Trigonal W4S2Se5Te from first principles

This crystal was derived from Mo4S2Se5Te (P3m1; itself made from MoSe2 by substitution) by replacing Mo by W.

How was it computed?
VASP relaxed the cell in rev-vdW-DF2, with PBE PAW potentials (S, Se, Te, W_sv), a 450 eV cutoff, Gaussian smearing of 0.1 eV. That geometry also served for the hybrid PBE0@PBE (GPAW).

Computing times, on virtual CPUs of a shared Intel Xeon server
Method | k-points | One run
rev-vdW-DF2 (VASP) | 11×11×1 | not given
r2SCAN+rVV10 (VASP) | 11×11×1 | not given
PBE0@PBE (GPAW) | 6×6×1 | 3.8 min on 4 CPUs
One run is the wall time to compute the 12-atom cell from scratch, at fixed geometry with those k-points, plus any analysis of its bands, orbitals and charges, which differs between methods.

Spin-orbit coupling is left out of the properties listed below, though the crystal holds Te and W. The formation energy's elemental references include the S8 molecule.

Where are the atoms?
data_W4S2Se5Te
_symmetry_space_group_name_H-M 'P3m1'
_symmetry_Int_Tables_number 156
_cell_length_a 3.295
_cell_length_b 3.295
_cell_length_c 26.12
_cell_angle_alpha 90
_cell_angle_beta 90
_cell_angle_gamma 120
loop_
_atom_site_label
_atom_site_fract_x
_atom_site_fract_y
_atom_site_fract_z
S1 0 0 0.3152
S2 0 0 0.4328
Se1 0.3333 0.6667 0.5514
Se2 0.3333 0.6667 0.6809
Se3 0 0 0.9457
Se4 0.3333 0.6667 0.0669
Se5 0.3333 0.6667 0.1964
W1 0 0 0.6161
W2 0.3333 0.6667 0.8814
W3 0 0 0.1317
W4 0.3333 0.6667 0.374
Te1 0 0 0.8074

What does the calculation predict?
Property | Method and value
Band gap (eV) | rev-vdW-DF2 gives 0.35, PBE0@PBE gives 1.45
Formation energy (eV/atom) | rev-vdW-DF2 gives −0.565
Volume per atom (Å³) | rev-vdW-DF2 gives 20.46

In rev-vdW-DF2 the gap is indirect; the valence edge is mainly W d and Se p; the conduction edge is mainly W d. The tight-binding model GFN1-xTB disagrees on the volume per atom, giving 18.33 Å³.